Magnetic moments of Ho2Ni17C3 (R-3m)

The starting structure is that of Ho2Fe17C3 (R-3m), with Fe replaced by Ni.

VASP relaxed the atoms and the lattice in PBE, with PBE PAW potentials (C, Ni_pv, Ho_3), a 520 eV cutoff, Gaussian smearing of 0.1 eV and 4×4×4 k-points along the computed cell's own vectors. The spins are collinear and spin–orbit coupling is left out, so no moment has an orbital part. An atom's moment is the part within a sphere round it, so the atoms' moments needn't add up to the cell's.

Computing times, on virtual CPUs of a shared Intel Xeon server
Method | k-points | Work | Runs | Total CPU time
PBE (VASP) | 4×4×4 | 1 cell of 22 atoms, relaxed | 2 | 72 min
A total includes any relaxation, mostly from another method's geometry, and further runs for band edges, spin states, other properties or references, whose cells and meshes can differ.

The 4f electrons of Ho are frozen in the core, as in Ho³⁺, so no computed moment includes theirs. By Hund's rules the free ion has 10 μB, from spin and orbit together, and a crystal's field can lower that. The PBE formation energy is against the pure elements, each relaxed by the same method, and has no fitted corrections. In a test on known compounds, such values lay typically 0.05 eV per atom from measured enthalpies, and over 0.18 in one case of ten. It doesn't show whether the crystal is stable against other compounds.

Property | Method and value
Net spin moment of the 22-atom cell, without the 4f electrons of Ho | PBE gives 0.02 μB
Formation energy | PBE gives −0.122 eV/atom
Volume | PBE gives 11.64 Å³ per atom

In PBE the state given has no atom with a moment of 0.1 μB or more, and no gap or one of under 0.1 eV. Its spins started with sizes of 1.5 μB on Ni. The crystal was relaxed from a start with parallel spins. No antiparallel start was tried, and one might keep its moments. The relaxation kept the symmetry of the atoms and their starting spins. Any distortions of under 0.02 Å were then averaged out.

The crystal is trigonal (R-3m). Its 22-atom cell in POSCAR format:
Ho2Ni17C3
1.0
4.2577 2.4582 4.0796
-4.2577 2.4582 4.0796
0 -4.9164 4.0796
C Ni Ho
3 17 2
Direct
0.5 0 0.5
0.5 0.5 0
0 0.5 0.5
0 0.5 0
0 0 0.5
0.5 0 0
0.2856 0 0.7144
0.7144 0.2856 0
0 0.7144 0.2856
0.2856 0.7144 0
0 0.2856 0.7144
0.7144 0 0.2856
0.8573 0.3468 0.3468
0.3468 0.8573 0.3468
0.3468 0.3468 0.8573
0.1427 0.6532 0.6532
0.6532 0.1427 0.6532
0.6532 0.6532 0.1427
0.9017 0.9017 0.9017
0.0983 0.0983 0.0983
0.6659 0.6659 0.6659
0.3341 0.3341 0.3341

Spin moments in μB, without the 4f electrons of Ho, in the same order of atoms:
PBE: 0.00 0.00 0.00 0.00 0.00 0.00 0.00 0.00 0.00 0.00 0.00 0.00 0.00 0.00 0.00 0.00 0.00 0.00 0.00 0.00 0.00 0.00